Relaxed structures: Al4N2PAs

One point defect at a time was put into Al4N2PAs: N vacancy (site 2 of 2); Li interstitial. The perfect cell has 32 atoms. Its lattice was held, and the atoms relaxed.

Al4N2PAs (P3m1), relaxed in r2SCAN:
{"group": "P3m1", "cell": {"a": 3.524, "c": 11.516}, "sites": [["Al", "1b", "1/3", "2/3", 0.0444], ["Al", "1b", "1/3", "2/3", 0.4482], ["Al", "1c", "2/3", "1/3", 0.2445], ["Al", "1c", "2/3", "1/3", 0.7547], ["As", "1c", "2/3", "1/3", 0.5432], ["N", "1b", "1/3", "2/3", 0.2837], ["N", "1c", "2/3", "1/3", 0.0831], ["P", "1b", "1/3", "2/3", 0.8381]]}

Al4N2PAs (P3m1), relaxed in PBEsol:
{"group": "P3m1", "cell": {"a": 3.513, "c": 11.556}, "sites": [["Al", "1b", "1/3", "2/3", 0.0457], ["Al", "1b", "1/3", "2/3", 0.446], ["Al", "1c", "2/3", "1/3", 0.2443], ["Al", "1c", "2/3", "1/3", 0.7554], ["As", "1c", "2/3", "1/3", 0.5441], ["N", "1b", "1/3", "2/3", 0.282], ["N", "1c", "2/3", "1/3", 0.0827], ["P", "1b", "1/3", "2/3", 0.8398]]}

A neutral N vacancy (site 2 of 2) in Al4N2PAs (P3m1), 32-atom cell, relaxed in r2SCAN:
{"group": "P3m1", "cell": {"a": 7.049, "c": 11.516}, "sites": [["Al", "1a", 0, 0, 0.5979], ["Al", "1a", 0, 0, 0.9545], ["Al", "1c", "2/3", "1/3", 0.2432], ["Al", "1c", "2/3", "1/3", 0.7525], ["Al", "3d", 0.0037, 0.5018, 0.5499], ["Al", "3d", 0.1658, 0.3316, 0.246], ["Al", "3d", 0.1765, 0.353, 0.7505], ["Al", "3d", 0.5015, 0.0029, 0.9537], ["As", "1c", "2/3", "1/3", 0.4557], ["As", "3d", 0.1579, 0.3159, 0.4601], ["N", "1c", "2/3", "1/3", 0.9144], ["N", "3d", 0.0031, 0.5016, 0.7141], ["N", "3d", 0.1656, 0.3312, 0.9129], ["P", "1a", 0, 0, 0.1595], ["P", "3d", 0.0014, 0.5007, 0.1609]]}

A neutral N vacancy (site 2 of 2) in Al4N2PAs (P3m1), 32-atom cell, relaxed in PBEsol:
{"group": "P3m1", "cell": {"a": 7.027, "c": 11.556}, "sites": [["Al", "1a", 0, 0, 0.6024], ["Al", "1a", 0, 0, 0.9544], ["Al", "1c", "2/3", "1/3", 0.2422], ["Al", "1c", "2/3", "1/3", 0.7523], ["Al", "3d", 0.0048, 0.5024, 0.5515], ["Al", "3d", 0.1664, 0.3328, 0.2458], ["Al", "3d", 0.1757, 0.3513, 0.751], ["Al", "3d", 0.5014, 0.0029, 0.9523], ["As", "1c", "2/3", "1/3", 0.4545], ["As", "3d", 0.1558, 0.3117, 0.4593], ["N", "1c", "2/3", "1/3", 0.9144], ["N", "3d", 0.0022, 0.5011, 0.7154], ["N", "3d", 0.1655, 0.331, 0.9135], ["P", "1a", 0, 0, 0.1592], ["P", "3d", 0.0015, 0.5008, 0.1588]]}

A neutral Li interstitial in Al4N2PAs (P3m1), 32-atom cell, relaxed in r2SCAN:
{"group": "P3m1", "cell": {"a": 7.049, "c": 11.516}, "sites": [["Al", "1b", "1/3", "2/3", 0.2461], ["Al", "1b", "1/3", "2/3", 0.7573], ["Al", "1c", "2/3", "1/3", 0.5701], ["Al", "1c", "2/3", "1/3", 0.9273], ["Al", "3d", 0.1647, 0.3293, 0.9578], ["Al", "3d", 0.1669, 0.3338, 0.5517], ["Al", "3d", 0.3181, 0.159, 0.755], ["Al", "3d", 0.3595, 0.1798, 0.2402], ["As", "1b", "1/3", "2/3", 0.4561], ["As", "3d", 0.3484, 0.1742, 0.4579], ["Li", "1a", 0, 0, 0.3626], ["N", "1b", "1/3", "2/3", 0.9194], ["N", "1c", "2/3", "1/3", 0.732], ["N", "3d", 0.1661, 0.3321, 0.715], ["N", "3d", 0.3237, 0.1619, 0.9159], ["P", "1c", "2/3", "1/3", 0.1359], ["P", "3d", 0.1642, 0.3284, 0.1676]]}

A neutral Li interstitial in Al4N2PAs (P3m1), 32-atom cell, relaxed in PBEsol:
{"group": "P3m1", "cell": {"a": 7.027, "c": 11.556}, "sites": [["Al", "1b", "1/3", "2/3", 0.2447], ["Al", "1b", "1/3", "2/3", 0.7578], ["Al", "1c", "2/3", "1/3", 0.5723], ["Al", "1c", "2/3", "1/3", 0.924], ["Al", "3d", 0.1646, 0.3291, 0.9585], ["Al", "3d", 0.1672, 0.3344, 0.5519], ["Al", "3d", 0.3165, 0.1583, 0.7548], ["Al", "3d", 0.365, 0.1825, 0.2414], ["As", "1b", "1/3", "2/3", 0.4539], ["As", "3d", 0.3499, 0.175, 0.4578], ["Li", "1a", 0, 0, 0.3585], ["N", "1b", "1/3", "2/3", 0.9206], ["N", "1c", "2/3", "1/3", 0.7341], ["N", "3d", 0.1666, 0.3332, 0.7156], ["N", "3d", 0.3235, 0.1617, 0.9161], ["P", "1c", "2/3", "1/3", 0.1312], ["P", "3d", 0.1628, 0.3255, 0.1683]]}
